Relaxed structures: Ba2PdO3

Biaxial strain was applied to Ba2PdO3 in the (001) plane. Positive strain is tensile. The atoms and the rest of the lattice relaxed, so that the only stress is the imposed one.

Ba2PdO3 (Immm), -1.5% biaxial strain in the (001) plane, relaxed in r2SCAN (VASP):
{"group": "Immm", "cell": {"a": 3.786, "b": 4.043, "c": 13.438}, "sites": [["Ba", "4i", 0, 0, 0.3545], ["O", "2d", 0, 0.5, 0], ["O", "4i", 0, 0, 0.1538], ["Pd", "2a", 0, 0, 0]]}

Ba2PdO3 (Immm), -1.5% biaxial strain in the (001) plane, relaxed in PBEsol (GPAW):
{"group": "Immm", "cell": {"a": 3.773, "b": 4.021, "c": 13.339}, "sites": [["Ba", "4i", 0, 0, 0.3545], ["O", "2d", 0, 0.5, 0], ["O", "4i", 0, 0, 0.1543], ["Pd", "2a", 0, 0, 0]]}

Ba2PdO3 (Immm), -1.5% biaxial strain in the (001) plane, relaxed in LDA (SIESTA):
{"group": "Immm", "cell": {"a": 3.721, "b": 3.978, "c": 13.2}, "sites": [["Ba", "4i", 0, 0, 0.3544], ["O", "2d", 0, 0.5, 0], ["O", "4i", 0, 0, 0.1544], ["Pd", "2a", 0, 0, 0]]}

Ba2PdO3 (Immm), +1.5% biaxial strain in the (001) plane, relaxed in r2SCAN (VASP):
{"group": "Immm", "cell": {"a": 3.902, "b": 4.166, "c": 13.2}, "sites": [["Ba", "4i", 0, 0, 0.3546], ["O", "2d", 0, 0.5, 0], ["O", "4i", 0, 0, 0.1556], ["Pd", "2a", 0, 0, 0]]}

Ba2PdO3 (Immm), +1.5% biaxial strain in the (001) plane, relaxed in PBEsol (GPAW):
{"group": "Immm", "cell": {"a": 3.887, "b": 4.143, "c": 13.116}, "sites": [["Ba", "4i", 0, 0, 0.3547], ["O", "2d", 0, 0.5, 0], ["O", "4i", 0, 0, 0.1558], ["Pd", "2a", 0, 0, 0]]}

Ba2PdO3 (Immm), +1.5% biaxial strain in the (001) plane, relaxed in LDA (SIESTA):
{"group": "Immm", "cell": {"a": 3.835, "b": 4.099, "c": 12.989}, "sites": [["Ba", "4i", 0, 0, 0.3547], ["O", "2d", 0, 0.5, 0], ["O", "4i", 0, 0, 0.1558], ["Pd", "2a", 0, 0, 0]]}

Ba2PdO3 (Immm), +3% biaxial strain in the (001) plane, relaxed in r2SCAN (VASP):
{"group": "Immm", "cell": {"a": 3.959, "b": 4.227, "c": 13.091}, "sites": [["Ba", "4i", 0, 0, 0.3546], ["O", "2d", 0, 0.5, 0], ["O", "4i", 0, 0, 0.1564], ["Pd", "2a", 0, 0, 0]]}

Ba2PdO3 (Immm), +3% biaxial strain in the (001) plane, relaxed in PBEsol (GPAW):
{"group": "Immm", "cell": {"a": 3.945, "b": 4.205, "c": 13.015}, "sites": [["Ba", "4i", 0, 0, 0.3549], ["O", "2d", 0, 0.5, 0], ["O", "4i", 0, 0, 0.1565], ["Pd", "2a", 0, 0, 0]]}

Ba2PdO3 (Immm), +3% biaxial strain in the (001) plane, relaxed in LDA (SIESTA):
{"group": "Immm", "cell": {"a": 3.891, "b": 4.159, "c": 12.89}, "sites": [["Ba", "4i", 0, 0, 0.3549], ["O", "2d", 0, 0.5, 0], ["O", "4i", 0, 0, 0.1565], ["Pd", "2a", 0, 0, 0]]}

Ba2PdO3 (Immm), +3% biaxial strain in the (001) plane, other dimensions held, relaxed in r2SCAN (VASP):
{"group": "Immm", "cell": {"a": 3.959, "b": 4.227, "c": 13.314}, "sites": [["Ba", "4i", 0, 0, 0.3549], ["O", "2d", 0, 0.5, 0], ["O", "4i", 0, 0, 0.1549], ["Pd", "2a", 0, 0, 0]]}

Ba2PdO3 (Immm), +3% biaxial strain in the (001) plane, other dimensions held, relaxed in PBEsol (GPAW):
{"group": "Immm", "cell": {"a": 3.945, "b": 4.205, "c": 13.225}, "sites": [["Ba", "4i", 0, 0, 0.355], ["O", "2d", 0, 0.5, 0], ["O", "4i", 0, 0, 0.1552], ["Pd", "2a", 0, 0, 0]]}

Ba2PdO3 (Immm), +3% biaxial strain in the (001) plane, other dimensions held, relaxed in LDA (SIESTA):
{"group": "Immm", "cell": {"a": 3.891, "b": 4.159, "c": 13.091}, "sites": [["Ba", "4i", 0, 0, 0.355], ["O", "2d", 0, 0.5, 0], ["O", "4i", 0, 0, 0.1552], ["Pd", "2a", 0, 0, 0]]}
